Relaxed structures: Sc3HfZn4

In Sc3HfZn4, every Sc atom was replaced by Ti, Y or Zr. Each began in the structure of Sc3HfZn4, and the atoms and the lattice relaxed within its symmetry.

Sc3HfZn4 (P4/mmm), relaxed in vdW-DF3-opt1 (Quantum ESPRESSO):
{"group": "P4/mmm", "cell": {"a": 3.274, "c": 13.173}, "sites": [["Hf", "1b", 0, 0, 0.5], ["Sc", "1a", 0, 0, 0], ["Sc", "2g", 0, 0, 0.2513], ["Zn", "2h", 0.5, 0.5, 0.1269], ["Zn", "2h", 0.5, 0.5, 0.376]]}

Sc3HfZn4 (P4/mmm), relaxed in WC (GPAW):
{"group": "P4/mmm", "cell": {"a": 3.283, "c": 13.213}, "sites": [["Hf", "1b", 0, 0, 0.5], ["Sc", "1a", 0, 0, 0], ["Sc", "2g", 0, 0, 0.2512], ["Zn", "2h", 0.5, 0.5, 0.1268], ["Zn", "2h", 0.5, 0.5, 0.376]]}

Ti3HfZn4 (P4/mmm), relaxed in PBEsol (our DFT code):
{"group": "P4/mmm", "cell": {"a": 3.141, "c": 12.551}, "sites": [["Hf", "1b", 0, 0, 0.5], ["Ti", "1a", 0, 0, 0], ["Ti", "2g", 0, 0, 0.2421], ["Zn", "2h", 0.5, 0.5, 0.1211], ["Zn", "2h", 0.5, 0.5, 0.3611]]}

Ti3HfZn4 (P4/mmm), relaxed in r2SCAN+SOC (our DFT code):
{"group": "P4/mmm", "cell": {"a": 3.166, "c": 12.615}, "sites": [["Hf", "1b", 0, 0, 0.5], ["Ti", "1a", 0, 0, 0], ["Ti", "2g", 0, 0, 0.2424], ["Zn", "2h", 0.5, 0.5, 0.1213], ["Zn", "2h", 0.5, 0.5, 0.3617]]}

Ti3HfZn4 (P4/mmm), relaxed in HSE06 (our DFT code):
{"group": "P4/mmm", "cell": {"a": 3.178, "c": 12.681}, "sites": [["Hf", "1b", 0, 0, 0.5], ["Ti", "1a", 0, 0, 0], ["Ti", "2g", 0, 0, 0.2418], ["Zn", "2h", 0.5, 0.5, 0.1211], ["Zn", "2h", 0.5, 0.5, 0.3612]]}

Y3HfZn4 (P4/mmm), relaxed in PBEsol (our DFT code):
{"group": "P4/mmm", "cell": {"a": 3.438, "c": 13.911}, "sites": [["Hf", "1b", 0, 0, 0.5], ["Y", "1a", 0, 0, 0], ["Y", "2g", 0, 0, 0.26], ["Zn", "2h", 0.5, 0.5, 0.1301], ["Zn", "2h", 0.5, 0.5, 0.3944]]}

Y3HfZn4 (P4/mmm), relaxed in r2SCAN+SOC (our DFT code):
{"group": "P4/mmm", "cell": {"a": 3.473, "c": 14.067}, "sites": [["Hf", "1b", 0, 0, 0.5], ["Y", "1a", 0, 0, 0], ["Y", "2g", 0, 0, 0.2597], ["Zn", "2h", 0.5, 0.5, 0.1304], ["Zn", "2h", 0.5, 0.5, 0.3955]]}

Y3HfZn4 (P4/mmm), relaxed in HSE06 (our DFT code):
{"group": "P4/mmm", "cell": {"a": 3.492, "c": 14.215}, "sites": [["Hf", "1b", 0, 0, 0.5], ["Y", "1a", 0, 0, 0], ["Y", "2g", 0, 0, 0.2598], ["Zn", "2h", 0.5, 0.5, 0.1307], ["Zn", "2h", 0.5, 0.5, 0.3943]]}

Zr3HfZn4 (P4/mmm), relaxed in PBEsol (our DFT code):
{"group": "P4/mmm", "cell": {"a": 3.281, "c": 13.16}, "sites": [["Hf", "1b", 0, 0, 0.5], ["Zn", "2h", 0.5, 0.5, 0.1256], ["Zn", "2h", 0.5, 0.5, 0.3787], ["Zr", "1a", 0, 0, 0], ["Zr", "2g", 0, 0, 0.2513]]}

Zr3HfZn4 (P4/mmm), relaxed in vdW-DF3-opt1 (Quantum ESPRESSO):
{"group": "P4/mmm", "cell": {"a": 3.279, "c": 13.161}, "sites": [["Hf", "1b", 0, 0, 0.5], ["Zn", "2h", 0.5, 0.5, 0.1257], ["Zn", "2h", 0.5, 0.5, 0.3792], ["Zr", "1a", 0, 0, 0], ["Zr", "2g", 0, 0, 0.2516]]}

Zr3HfZn4 (P4/mmm), relaxed in WC (GPAW):
{"group": "P4/mmm", "cell": {"a": 3.283, "c": 13.164}, "sites": [["Hf", "1b", 0, 0, 0.5], ["Zn", "2h", 0.5, 0.5, 0.1255], ["Zn", "2h", 0.5, 0.5, 0.3784], ["Zr", "1a", 0, 0, 0], ["Zr", "2g", 0, 0, 0.2512]]}

Zr3HfZn4 (P4/mmm), relaxed in r2SCAN+SOC (our DFT code):
{"group": "P4/mmm", "cell": {"a": 3.309, "c": 13.26}, "sites": [["Hf", "1b", 0, 0, 0.5], ["Zn", "2h", 0.5, 0.5, 0.1257], ["Zn", "2h", 0.5, 0.5, 0.3795], ["Zr", "1a", 0, 0, 0], ["Zr", "2g", 0, 0, 0.2518]]}

Zr3HfZn4 (P4/mmm), relaxed in HSE06 (our DFT code):
{"group": "P4/mmm", "cell": {"a": 3.325, "c": 13.289}, "sites": [["Hf", "1b", 0, 0, 0.5], ["Zn", "2h", 0.5, 0.5, 0.1254], ["Zn", "2h", 0.5, 0.5, 0.378], ["Zr", "1a", 0, 0, 0], ["Zr", "2g", 0, 0, 0.2511]]}

Y3HfZn4 (P4/mmm), held on the lattice of Sc3HfZn4, relaxed in r2SCAN (our DFT code):
{"group": "P4/mmm", "cell": {"a": 3.306, "c": 13.347}, "sites": [["Hf", "1b", 0, 0, 0.5], ["Y", "1a", 0, 0, 0], ["Y", "2g", 0, 0, 0.2577], ["Zn", "2h", 0.5, 0.5, 0.1291], ["Zn", "2h", 0.5, 0.5, 0.3916]]}

Y3HfZn4 (P4/mmm), held on the lattice of Sc3HfZn4, relaxed in PBEsol (our DFT code):
{"group": "P4/mmm", "cell": {"a": 3.282, "c": 13.208}, "sites": [["Hf", "1b", 0, 0, 0.5], ["Y", "1a", 0, 0, 0], ["Y", "2g", 0, 0, 0.2579], ["Zn", "2h", 0.5, 0.5, 0.1289], ["Zn", "2h", 0.5, 0.5, 0.3906]]}

Y3HfZn4 (P4/mmm), held on the lattice of Sc3HfZn4, relaxed in r2SCAN+SOC (our DFT code):
{"group": "P4/mmm", "cell": {"a": 3.305, "c": 13.341}, "sites": [["Hf", "1b", 0, 0, 0.5], ["Y", "1a", 0, 0, 0], ["Y", "2g", 0, 0, 0.2578], ["Zn", "2h", 0.5, 0.5, 0.1291], ["Zn", "2h", 0.5, 0.5, 0.3917]]}

Y3HfZn4 (P4/mmm), held on the lattice of Sc3HfZn4, relaxed in HSE06 (our DFT code):
{"group": "P4/mmm", "cell": {"a": 3.328, "c": 13.452}, "sites": [["Hf", "1b", 0, 0, 0.5], ["Y", "1a", 0, 0, 0], ["Y", "2g", 0, 0, 0.2577], ["Zn", "2h", 0.5, 0.5, 0.1293], ["Zn", "2h", 0.5, 0.5, 0.3906]]}
